Tetragonal PdNi7 from first principles

The starting structure is that of Ni (Fm-3m), with 1/8 of the Ni replaced by Pd in one ordered arrangement.

The geometry is from PBEsol (420 eV cutoff) under symmetry constraints. Values from the machine-learned potential PET-OMat-S and r2SCAN follow a separate relaxation.

Computing times, on virtual CPUs of a shared AMD EPYC server
Method | k-points | One run
PBEsol | 15×15×3 | 67 s on 1 CPU
r2SCAN | 15×15×3 | 65 s on 1 CPU
PET-OMat-S | n/a | under 1 s on 1 CPU
PBEsol+DMFT (w2dynamics) | 14×14×2 | not given
One run is the wall time to compute the 8-atom cell from scratch, at fixed geometry with those k-points, plus any analysis of its bands, orbitals and charges, which differs between methods. DMFT's k-points and times are for primitive cells, which can have fewer atoms, and one run covers its bands and all the iterations of its loop.

The density of states is a broadened average over interpolated bands, and can be 20% or more from the value at the Fermi level itself. Bulk PdNi7 was computed with parallel spins. At its relaxed geometry under PBEsol, the lower of two antiparallel starts ends within 15 meV per magnetic atom, so the true order is left open. The k-mesh alone can make changes of about 3% in the density of states, so its trend here is hardly resolved.

data_PdNi7
_symmetry_space_group_name_H-M 'P4/mmm'
_symmetry_Int_Tables_number 123
_cell_length_a 2.518
_cell_length_b 2.518
_cell_length_c 13.849
_cell_angle_alpha 90
_cell_angle_beta 90
_cell_angle_gamma 90
loop_
_atom_site_label
_atom_site_fract_x
_atom_site_fract_y
_atom_site_fract_z
Ni1 0.5 0.5 0.1385
Ni2 0 0 0.2583
Ni3 0.5 0.5 0.3791
Ni4 0 0 0.5
Pd1 0 0 0

Formation energy (eV/atom): PBEsol gives 0.034, PET-OMat-S gives 0.026, r2SCAN gives 0.033
Bulk modulus (GPa): PBEsol gives 225, PET-OMat-S gives 197, r2SCAN gives 212
Density of states within 0.4 eV of E_F (states/eV per atom): PBEsol gives 1.51, r2SCAN gives 1.19
Shear modulus (GPa): PBEsol gives 100, PET-OMat-S gives 85, r2SCAN gives 97

At 0 K, PBEsol finds no imaginary vibration at the zone centre. In PBEsol it is unstable against its elements.